Relaxed structures: AlBr4

One point defect at a time was put into AlBr4: H interstitial; Li interstitial. The perfect cell has 30 atoms. Its lattice was held, and the atoms relaxed.

AlBr4 (P-1), relaxed in r2SCAN+D3(BJ):
{"group": "P-1", "cell": {"a": 6.749, "b": 7.106, "c": 7.405, "alpha": 90.27, "beta": 93.14, "gamma": 112.13}, "sites": [["Al", "2i", 0.2308, 0.9649, 0.4114], ["Br", "2i", 0.01, 0.1999, 0.3682], ["Br", "2i", 0.1733, 0.8403, 0.1231], ["Br", "2i", 0.3216, 0.4004, 0.957], ["Br", "2i", 0.46, 0.7475, 0.5107]]}

AlBr4 (P-1), relaxed in rVV10:
{"group": "P-1", "cell": {"a": 6.856, "b": 7.088, "c": 7.31, "alpha": 91.29, "beta": 91.8, "gamma": 114.35}, "sites": [["Al", "2i", 0.2324, 0.9652, 0.4086], ["Br", "2i", 0.0178, 0.2075, 0.3678], ["Br", "2i", 0.1792, 0.838, 0.1116], ["Br", "2i", 0.3145, 0.399, 0.9561], ["Br", "2i", 0.4516, 0.7379, 0.5075]]}

A neutral H interstitial in AlBr4 (P-1), 30-atom cell, spin-polarized, relaxed in r2SCAN+D3(BJ):
31
Lattice="-6.8185 0.475 7.6902 3.6821 -6.5885 7.1963 2.8879 6.6248 7.3208" pbc="T T T"
Al -1.726 -0.083 4.405
Br 0.454 1.394 4.674
H -4.156 0.17 6.34
Br -1.68 -0.913 6.515
Br 0.904 -2.537 7.012
Br 2.716 -3.905 7.592
Br -1.09 2.829 7.758
Br 1.527 1.152 8.243
Br -5.182 1.509 8.57
Br 2.334 5.397 10.036
Br -0.652 -1.069 10.14
Al 1.531 0.391 10.37
Al -5.197 0.709 10.685
Br 2.756 -1.543 10.886
Br 3.704 1.746 11.01
Br -0.998 5.205 11.035
Br 0.747 -4.718 11.11
Br -3.979 -1.236 11.175
Br -3.019 2.05 11.352
Al 4.933 -0.185 11.53
Al -1.796 0.105 11.832
Br -2.61 -4.841 12.111
Br 0.382 1.564 12.061
Br 4.936 -0.942 13.66
Br -1.802 -0.67 13.957
Br 0.796 -2.362 14.409
Br -2.974 4.405 14.63
Br -1.167 3.023 15.181
Br 1.448 1.343 15.656
Br -0.722 -0.9 17.555
Al 1.456 0.575 17.783

A neutral H interstitial in AlBr4 (P-1), 30-atom cell, spin-polarized, relaxed in rVV10:
31
Lattice="-6.8492 0.4059 7.5176 3.7357 -6.37 7.1133 3.1156 6.5685 7.2908" pbc="T T T"
Al -1.713 -0.078 4.337
Br 0.501 1.446 4.645
H -4.221 0.011 6.234
Br -1.711 -0.892 6.488
Br 0.889 -2.413 6.895
Br 2.811 -3.745 7.498
Br -0.927 2.791 7.677
Br 1.724 1.201 8.074
Br -5.118 1.493 8.342
Br -0.53 -1.052 9.985
Br 2.611 5.324 9.952
Al 1.699 0.451 10.24
Al -5.148 0.681 10.485
Br 2.939 -1.488 10.792
Br 0.791 -4.498 10.922
Br 3.9 1.88 10.9
Br -0.776 5.081 10.885
Br -3.906 -1.266 11
Br -2.944 2.087 11.174
Al 5.144 -0.053 11.46
Al -1.696 0.141 11.682
Br -2.611 -4.694 11.919
Br 0.523 1.648 11.924
Br 5.109 -0.803 13.626
Br -1.725 -0.628 13.841
Br 0.911 -2.212 14.224
Br -2.852 4.353 14.424
Br -0.937 3.01 14.998
Br 1.707 1.436 15.382
Br -0.52 -0.855 17.309
Al 1.699 0.666 17.544

A neutral Li interstitial in AlBr4 (P-1), 30-atom cell, spin-polarized, relaxed in r2SCAN+D3(BJ):
31
Lattice="-6.8185 0.475 7.6902 3.6821 -6.5885 7.1963 2.8879 6.6248 7.3208" pbc="T T T"
Br 0.709 1.401 4.42
Al -1.484 0.266 4.478
Br -1.437 -0.876 6.461
Br 1.262 -2.67 7.274
Br -1.108 2.965 7.695
Br 3.148 -3.928 7.758
Br 1.32 1.119 8.058
Br -4.826 1.2 8.435
Br 2.013 5.592 9.871
Al 1.545 0.409 10.198
Br -0.693 -0.85 10.336
Br 3.804 1.671 10.345
Al -5.413 0.302 10.45
Br 2.677 -1.558 10.784
Br -4.194 -1.404 11.235
Br -2.78 2.147 11.302
Br -1.089 5.269 11.396
Br 0.825 -4.542 11.466
Al 4.752 -0.14 11.483
Al -1.334 0.616 12.097
Br 0.836 1.701 12.118
Br 4.249 -0.275 13.667
Br -1.8 -0.497 14.001
Li -1.314 5.464 14.17
Br -3.619 4.586 14.35
Br 0.733 -2.24 14.457
Br -1.177 3.138 14.854
Br 1.614 1.245 15.851
Br -0.878 -1.101 17.637
Al 1.124 0.273 17.794
Br 0.185 1.623 19.469

A neutral Li interstitial in AlBr4 (P-1), 30-atom cell, spin-polarized, relaxed in rVV10:
31
Lattice="-6.8492 0.4059 7.5176 3.7357 -6.37 7.1133 3.1156 6.5685 7.2908" pbc="T T T"
Br 0.806 1.477 4.394
Al -1.392 0.336 4.482
Br -1.437 -0.893 6.447
Br 1.25 -2.573 7.125
Br 3.219 -3.816 7.634
Br -0.921 2.918 7.608
Br 1.522 1.128 7.88
Br -4.755 1.198 8.2
Br 2.303 5.549 9.832
Al 1.683 0.432 10.064
Br -0.57 -0.877 10.173
Al -5.349 0.258 10.229
Br 3.941 1.829 10.272
Br 2.879 -1.509 10.67
Br -4.08 -1.44 11.027
Br -2.725 2.155 11.103
Br -0.888 5.145 11.231
Br 0.853 -4.325 11.366
Al 4.965 0.031 11.41
Al -1.266 0.614 11.936
Br 0.922 1.74 11.982
Br 4.429 -0.171 13.608
Br -1.766 -0.521 13.854
Li -1.162 5.383 13.946
Br -3.492 4.534 14.188
Br 0.881 -2.071 14.304
Br -0.971 3.07 14.727
Br 1.914 1.435 15.627
Br -0.686 -1 17.356
Al 1.354 0.371 17.537
Br 0.393 1.748 19.227
